Relaxed structures: Ag2O

In Ag2O, one O atom in 8 was replaced by N or F. All runs used one cell of 24 atoms, in which the atoms and the lattice relaxed.

N substituting for O in Ag2O (Pn-3m), 1 in 8, relaxed in PBE:
{"group": "I-43m", "cell": {"a": 9.588}, "sites": [["Ag", "8c", 0.1215, 0.1215, 0.8786], ["Ag", "24g", 0.1249, 0.3742, 0.6258], ["N", "2a", 0, 0, 0], ["O", "6b", 0, 0, 0.5], ["O", "8c", 0.2473, 0.2473, 0.7527]]}

F substituting for O in Ag2O (Pn-3m), 1 in 8, relaxed in PBE:
{"group": "I-43m", "cell": {"a": 9.731}, "sites": [["Ag", "8c", 0.1342, 0.1342, 0.8658], ["Ag", "24g", 0.1156, 0.1156, 0.3623], ["F", "2a", 0, 0, 0], ["O", "6b", 0, 0, 0.5], ["O", "8c", 0.2386, 0.2386, 0.2386]]}
